Relaxed structures: Ga3Te4

In Ga3Te4, one Ga atom in 12 (6-fold site) was replaced by Al, Ge or Sn. All runs used one cell of 28 atoms, in which the atoms and the lattice relaxed.

Ga3Te4 (I41/amd), relaxed in PBE (GPAW):
{"group": "I4_1/amd", "origin": 2, "cell": {"a": 8.369, "c": 11.847}, "sites": [["Ga", "4b", 0, 0.25, 0.375], ["Ga", "8c", 0, 0, 0], ["Te", "16h", 0, 0.0141, 0.7573]]}

Al substituting for Ga (6-fold site) in Ga3Te4 (I41/amd), 1 in 12, relaxed in PBE (GPAW):
{"group": "P2/m", "cell": {"a": 8.377, "b": 8.346, "c": 11.84, "beta": 90.29}, "sites": [["Al", "1a", 0, 0, 0], ["Ga", "1d", 0.5, 0, 0], ["Ga", "1f", 0, 0.5, 0.5], ["Ga", "1h", 0.5, 0.5, 0.5], ["Ga", "2m", 0.2483, 0, 0.3731], ["Ga", "2n", 0.2431, 0.5, 0.1258], ["Ga", "4o", 0.2532, 0.2496, 0.7492], ["Te", "2m", 0.0153, 0, 0.7618], ["Te", "2m", 0.4875, 0, 0.7575], ["Te", "2n", 0.018, 0.5, 0.742], ["Te", "2n", 0.4889, 0.5, 0.7448], ["Te", "4o", 0.2453, 0.233, 0.9928], ["Te", "4o", 0.2496, 0.2633, 0.5062]]}

Ge substituting for Ga (6-fold site) in Ga3Te4 (I41/amd), 1 in 12, relaxed in PBE (GPAW):
{"group": "P2/m", "cell": {"a": 8.399, "b": 8.409, "c": 11.805, "beta": 90.08}, "sites": [["Ga", "1a", 0, 0, 0], ["Ga", "1f", 0, 0.5, 0.5], ["Ga", "1h", 0.5, 0.5, 0.5], ["Ga", "2m", 0.2449, 0, 0.3761], ["Ga", "2n", 0.2452, 0.5, 0.1264], ["Ga", "4o", 0.2538, 0.2502, 0.7508], ["Ge", "1d", 0.5, 0, 0], ["Te", "2m", 0.0188, 0, 0.7565], ["Te", "2m", 0.4879, 0, 0.7505], ["Te", "2n", 0.0184, 0.5, 0.7411], ["Te", "2n", 0.4878, 0.5, 0.7429], ["Te", "4o", 0.2455, 0.2396, 0.994], ["Te", "4o", 0.2491, 0.2663, 0.5071]]}

Sn substituting for Ga (6-fold site) in Ga3Te4 (I41/amd), 1 in 12, relaxed in PBE (GPAW):
{"group": "P2/m", "cell": {"a": 8.432, "b": 8.414, "c": 11.923, "beta": 90.19}, "sites": [["Ga", "1d", 0.5, 0, 0], ["Ga", "1f", 0, 0.5, 0.5], ["Ga", "1h", 0.5, 0.5, 0.5], ["Ga", "2m", 0.2564, 0, 0.377], ["Ga", "2n", 0.25, 0.5, 0.1307], ["Ga", "4o", 0.2513, 0.2504, 0.7452], ["Sn", "1a", 0, 0, 0], ["Te", "2m", 0.0165, 0, 0.7427], ["Te", "2m", 0.484, 0, 0.7565], ["Te", "2n", 0.0157, 0.5, 0.7409], ["Te", "2n", 0.4853, 0.5, 0.7386], ["Te", "4o", 0.2513, 0.2667, 0.5055], ["Te", "4o", 0.2641, 0.2481, 0.9904]]}
